Relaxed structures: Al8Se5S3

One point defect at a time was put into Al8Se5S3: Se vacancy (site 5 of 5); Al vacancy (site 3 of 8); Al vacancy (site 5 of 8). The perfect cell has 48 atoms. Its lattice was held, and the atoms relaxed.

Al8Se5S3 (P3m1), relaxed in PBE+D3(BJ) (GPAW):
{"group": "P3m1", "cell": {"a": 3.662, "c": 32.057}, "sites": [["Al", "1a", 0, 0, 0.2153], ["Al", "1a", 0, 0, 0.2954], ["Al", "1a", 0, 0, 0.7113], ["Al", "1a", 0, 0, 0.7913], ["Al", "1c", "2/3", "1/3", 0.0394], ["Al", "1c", "2/3", "1/3", 0.4554], ["Al", "1c", "2/3", "1/3", 0.5354], ["Al", "1c", "2/3", "1/3", 0.9594], ["S", "1b", "1/3", "2/3", 0.4237], ["S", "1c", "2/3", "1/3", 0.3271], ["S", "1c", "2/3", "1/3", 0.8231], ["Se", "1b", "1/3", "2/3", 0.0771], ["Se", "1b", "1/3", "2/3", 0.5731], ["Se", "1b", "1/3", "2/3", 0.9218], ["Se", "1c", "2/3", "1/3", 0.1777], ["Se", "1c", "2/3", "1/3", 0.6736]]}

A neutral Se vacancy (site 5 of 5) in Al8Se5S3 (P3m1), 48-atom cell, relaxed in PBE+D3(BJ) (GPAW):
{"group": "P31m", "cell": {"a": 6.343, "c": 32.057}, "sites": [["Al", "1a", 0, 0, 0.0381], ["Al", "1a", 0, 0, 0.4656], ["Al", "1a", 0, 0, 0.5459], ["Al", "1a", 0, 0, 0.9582], ["Al", "2b", "1/3", "2/3", 0.0376], ["Al", "2b", "1/3", "2/3", 0.4654], ["Al", "2b", "1/3", "2/3", 0.5456], ["Al", "2b", "1/3", "2/3", 0.9574], ["Al", "3c", 0, 0.6667, 0.288], ["Al", "3c", 0, 0.6667, 0.2079], ["Al", "3c", 0, 0.6846, 0.7084], ["Al", "3c", 0, 0.7235, 0.7886], ["S", "1a", 0, 0, 0.176], ["S", "1a", 0, 0, 0.6705], ["S", "2b", "1/3", "2/3", 0.176], ["S", "2b", "1/3", "2/3", 0.6801], ["S", "3c", 0, 0.3342, 0.5774], ["Se", "1a", 0, 0, 0.3257], ["Se", "2b", "1/3", "2/3", 0.3257], ["Se", "2b", "1/3", "2/3", 0.8208], ["Se", "3c", 0, 0.3316, 0.9199], ["Se", "3c", 0, 0.333, 0.4278], ["Se", "3c", 0, 0.3341, 0.0755]]}

A neutral Al vacancy (site 3 of 8) in Al8Se5S3 (P3m1), 48-atom cell, spin-polarized, relaxed in PBE+D3(BJ) (GPAW):
{"group": "P31m", "cell": {"a": 6.343, "c": 32.057}, "sites": [["Al", "1a", 0, 0, 0.0412], ["Al", "1a", 0, 0, 0.5069], ["Al", "1a", 0, 0, 0.9609], ["Al", "2b", "1/3", "2/3", 0.0412], ["Al", "2b", "1/3", "2/3", 0.4653], ["Al", "2b", "1/3", "2/3", 0.5448], ["Al", "2b", "1/3", "2/3", 0.9609], ["Al", "3c", 0, 0.6644, 0.7758], ["Al", "3c", 0, 0.6651, 0.2999], ["Al", "3c", 0, 0.6652, 0.2194], ["Al", "3c", 0, 0.6657, 0.6954], ["S", "1a", 0, 0, 0.1879], ["S", "1a", 0, 0, 0.6642], ["S", "2b", "1/3", "2/3", 0.1871], ["S", "2b", "1/3", "2/3", 0.663], ["S", "3c", 0, 0.2979, 0.5627], ["Se", "1a", 0, 0, 0.337], ["Se", "1a", 0, 0, 0.8129], ["Se", "2b", "1/3", "2/3", 0.3381], ["Se", "2b", "1/3", "2/3", 0.814], ["Se", "3c", 0, 0.2884, 0.4433], ["Se", "3c", 0, 0.3333, 0.923], ["Se", "3c", 0, 0.3333, 0.0791]]}

A neutral Al vacancy (site 5 of 8) in Al8Se5S3 (P3m1), 48-atom cell, spin-polarized, relaxed in PBE+D3(BJ) (GPAW):
{"group": "P31m", "cell": {"a": 6.343, "c": 32.057}, "sites": [["Al", "1a", 0, 0, 0.2074], ["Al", "1a", 0, 0, 0.2878], ["Al", "1a", 0, 0, 0.7433], ["Al", "2b", "1/3", "2/3", 0.2074], ["Al", "2b", "1/3", "2/3", 0.2878], ["Al", "2b", "1/3", "2/3", 0.7064], ["Al", "2b", "1/3", "2/3", 0.7858], ["Al", "3c", 0, 0.333, 0.471], ["Al", "3c", 0, 0.3331, 0.5514], ["Al", "3c", 0, 0.3331, 0.0315], ["Al", "3c", 0, 0.3332, 0.9512], ["S", "3c", 0, 0.2992, 0.6878], ["S", "3c", 0, 0.3333, 0.1754], ["S", "3c", 0, 0.666, 0.5833], ["Se", "3c", 0, 0.288, 0.8076], ["Se", "3c", 0, 0.3333, 0.3256], ["Se", "3c", 0, 0.6663, 0.9133], ["Se", "3c", 0, 0.6665, 0.4331], ["Se", "3c", 0, 0.6665, 0.0694]]}
